Computed properties of Hg3PbTe4 (P-43m)

Hg3PbTe4 was modelled from CdTe (F-43m) by replacing 25% of the Cd by Pb in an ordered pattern, then replacing Cd by Hg.

Method
Structure relaxed by PBEsol in the program Quantum ESPRESSO. Relaxed separately: the hybrid HSE06 (VASP), the machine-learned potential MACE-MPA-0 and r2SCAN (VASP).

Computing times, on virtual CPUs of a shared Intel Xeon server
Method | k-points | One run
PBEsol (Quantum ESPRESSO) | 4×4×4 | 2.3 min on 2 CPUs
r2SCAN (VASP) | 4×4×4 | not given
MN12-SX (VASP) | 2×2×2 | not given
HSE06 (VASP) | 3×3×3 | not given
MACE-MPA-0 | n/a | under 1 s on 1 CPU
One run is the wall time to compute the 8-atom cell from scratch, at fixed geometry with those k-points, plus any analysis of its bands, orbitals and charges, which differs between methods. Semilocal runs correct the energies, forces and stresses of HSE06 (VASP) for a coarse k-mesh, and a single run's time leaves them out.

Spin-orbit coupling is left out of the properties listed below, though the crystal holds Hg, Pb and Te. The HSE06 k-mesh is coarse, which can put its gap about 0.1 eV off.

Structure
The crystal is cubic (P-43m). Its primitive cell in extended XYZ format, in Å:
8
Lattice="0 0 -6.7023 0 -6.7023 0 -6.7023 0 0" pbc="T T T"
Pb 0 0 0
Hg -3.351 -3.351 0
Hg -3.351 0 -3.351
Hg 0 -3.351 -3.351
Te -1.777 -1.777 -1.777
Te -4.926 -4.926 -1.777
Te -4.926 -1.777 -4.926
Te -1.777 -4.926 -4.926

Hg has 4 Te at 2.85 Å.

Properties
Property | Method and value
Band gap (eV) | PBEsol gives 0.00, HSE06 gives 0.42, r2SCAN gives 0.14
Formation energy (eV/atom) | PBEsol gives −0.077, HSE06 gives −0.229, MACE-MPA-0 gives −0.176, r2SCAN gives −0.173
Volume per atom (Å³) | PBEsol gives 37.63, HSE06 gives 38.56, MACE-MPA-0 gives 40.17, r2SCAN gives 38.71
Bulk modulus (GPa) | PBEsol gives 37, MACE-MPA-0 gives 35, r2SCAN gives 35
Harmonic-mean electron mass (m_e) | HSE06 gives 0.197
Shear modulus (GPa) | PBEsol gives 4, MACE-MPA-0 gives 2, r2SCAN gives 3

It has no band gap in PBEsol.

Stability
At 0 K, PBEsol finds no imaginary vibration at the zone centre, though PBEsol+D3(BJ) in the program VASP finds a vibration that is very soft or unstable.